Relaxed structures: K2SnCl6

Biaxial strain was applied to K2SnCl6 in the (001) plane. Positive strain is tensile. Indices refer to the conventional cell of the ordered crystal (P4/mnc). The atoms and the rest of the lattice relaxed, so that the only stress is the imposed one.

K2SnCl6 (P4/mnc), unstable to distortion according to a learned potential, relaxed in PBE (ABINIT):
{"group": "P4/mnc", "cell": {"a": 7.201, "c": 10.533}, "sites": [["Cl", "4e", 0, 0, 0.2354], ["Cl", "8h", 0.1861, 0.7113, 0], ["K", "4d", 0, 0.5, 0.25], ["Sn", "2a", 0, 0, 0]]}

K2SnCl6 (P4/mnc), +1.2% biaxial strain in the (001) plane, relaxed in PBE (ABINIT):
{"group": "P4/mnc", "cell": {"a": 7.288, "c": 10.422}, "sites": [["Cl", "4e", 0, 0, 0.2373], ["Cl", "8h", 0.1837, 0.7139, 0], ["K", "4d", 0, 0.5, 0.25], ["Sn", "2a", 0, 0, 0]]}

K2SnCl6 (P4/mnc), +2.4% biaxial strain in the (001) plane, relaxed in PBE (ABINIT):
{"group": "P4/mnc", "cell": {"a": 7.374, "c": 10.315}, "sites": [["Cl", "4e", 0, 0, 0.2393], ["Cl", "8h", 0.1809, 0.7162, 0], ["K", "4d", 0, 0.5, 0.25], ["Sn", "2a", 0, 0, 0]]}

K2SnCl6 (P4/mnc), +3.6% biaxial strain in the (001) plane, relaxed in PBE (ABINIT):
{"group": "P4/mnc", "cell": {"a": 7.461, "c": 10.211}, "sites": [["Cl", "4e", 0, 0, 0.2412], ["Cl", "8h", 0.1777, 0.7182, 0], ["K", "4d", 0, 0.5, 0.25], ["Sn", "2a", 0, 0, 0]]}

K2SnCl6 (P4/mnc), +3.6% biaxial strain in the (001) plane, other dimensions held, relaxed in PBE (ABINIT):
{"group": "P4/mnc", "cell": {"a": 7.461, "c": 10.533}, "sites": [["Cl", "4e", 0, 0, 0.2349], ["Cl", "8h", 0.1701, 0.7138, 0], ["K", "4d", 0, 0.5, 0.25], ["Sn", "2a", 0, 0, 0]]}
